Relaxed structures: TiAuIn

Biaxial strain was applied to TiAuIn in the (001) plane. Positive strain is tensile. The atoms and the rest of the lattice relaxed, so that the only stress is the imposed one.

TiAuIn (F-43m), +1% biaxial strain in the (001) plane, relaxed in r2SCAN (VASP):
{"group": "I-4m2", "cell": {"a": 4.495, "c": 6.223}, "sites": [["Au", "2d", 0, 0.5, 0.75], ["In", "2b", 0, 0, 0.5], ["Ti", "2a", 0, 0, 0]]}

TiAuIn (F-43m), +1% biaxial strain in the (001) plane, relaxed in PBEsol (Quantum ESPRESSO):
{"group": "I-4m2", "cell": {"a": 4.459, "c": 6.173}, "sites": [["Au", "2d", 0, 0.5, 0.75], ["In", "2b", 0, 0, 0.5], ["Ti", "2a", 0, 0, 0]]}

TiAuIn (F-43m), +1% biaxial strain in the (001) plane, relaxed in WC (SIESTA):
{"group": "I-4m2", "cell": {"a": 4.478, "c": 6.196}, "sites": [["Au", "2d", 0, 0.5, 0.75], ["In", "2b", 0, 0, 0.5], ["Ti", "2a", 0, 0, 0]]}

TiAuIn (F-43m), +2% biaxial strain in the (001) plane, relaxed in r2SCAN (VASP):
{"group": "I-4m2", "cell": {"a": 4.54, "c": 6.156}, "sites": [["Au", "2d", 0, 0.5, 0.75], ["In", "2b", 0, 0, 0.5], ["Ti", "2a", 0, 0, 0]]}

TiAuIn (F-43m), +2% biaxial strain in the (001) plane, relaxed in PBEsol (Quantum ESPRESSO):
{"group": "I-4m2", "cell": {"a": 4.503, "c": 6.107}, "sites": [["Au", "2d", 0, 0.5, 0.75], ["In", "2b", 0, 0, 0.5], ["Ti", "2a", 0, 0, 0]]}

TiAuIn (F-43m), +2% biaxial strain in the (001) plane, relaxed in WC (SIESTA):
{"group": "I-4m2", "cell": {"a": 4.522, "c": 6.128}, "sites": [["Au", "2d", 0, 0.5, 0.75], ["In", "2b", 0, 0, 0.5], ["Ti", "2a", 0, 0, 0]]}

TiAuIn (F-43m), +3% biaxial strain in the (001) plane, relaxed in r2SCAN (VASP):
{"group": "I-4m2", "cell": {"a": 4.584, "c": 6.094}, "sites": [["Au", "2d", 0, 0.5, 0.75], ["In", "2b", 0, 0, 0.5], ["Ti", "2a", 0, 0, 0]]}

TiAuIn (F-43m), +3% biaxial strain in the (001) plane, relaxed in PBEsol (Quantum ESPRESSO):
{"group": "I-4m2", "cell": {"a": 4.547, "c": 6.046}, "sites": [["Au", "2d", 0, 0.5, 0.75], ["In", "2b", 0, 0, 0.5], ["Ti", "2a", 0, 0, 0]]}

TiAuIn (F-43m), +3% biaxial strain in the (001) plane, relaxed in LDA (GPAW):
{"group": "I-4m2", "cell": {"a": 4.508, "c": 5.988}, "sites": [["Au", "2d", 0, 0.5, 0.75], ["In", "2b", 0, 0, 0.5], ["Ti", "2a", 0, 0, 0]]}

TiAuIn (F-43m), +3% biaxial strain in the (001) plane, relaxed in WC (SIESTA):
{"group": "I-4m2", "cell": {"a": 4.566, "c": 6.064}, "sites": [["Au", "2d", 0, 0.5, 0.75], ["In", "2b", 0, 0, 0.5], ["Ti", "2a", 0, 0, 0]]}

TiAuIn (F-43m), +3% biaxial strain in the (001) plane, other dimensions held, relaxed in r2SCAN (VASP):
{"group": "I-4m2", "cell": {"a": 4.584, "c": 6.295}, "sites": [["Au", "2d", 0, 0.5, 0.75], ["In", "2b", 0, 0, 0.5], ["Ti", "2a", 0, 0, 0]]}

TiAuIn (F-43m), +3% biaxial strain in the (001) plane, other dimensions held, relaxed in PBEsol (Quantum ESPRESSO):
{"group": "I-4m2", "cell": {"a": 4.547, "c": 6.244}, "sites": [["Au", "2d", 0, 0.5, 0.75], ["In", "2b", 0, 0, 0.5], ["Ti", "2a", 0, 0, 0]]}

TiAuIn (F-43m), +3% biaxial strain in the (001) plane, other dimensions held, relaxed in WC (SIESTA):
{"group": "I-4m2", "cell": {"a": 4.566, "c": 6.27}, "sites": [["Au", "2d", 0, 0.5, 0.75], ["In", "2b", 0, 0, 0.5], ["Ti", "2a", 0, 0, 0]]}
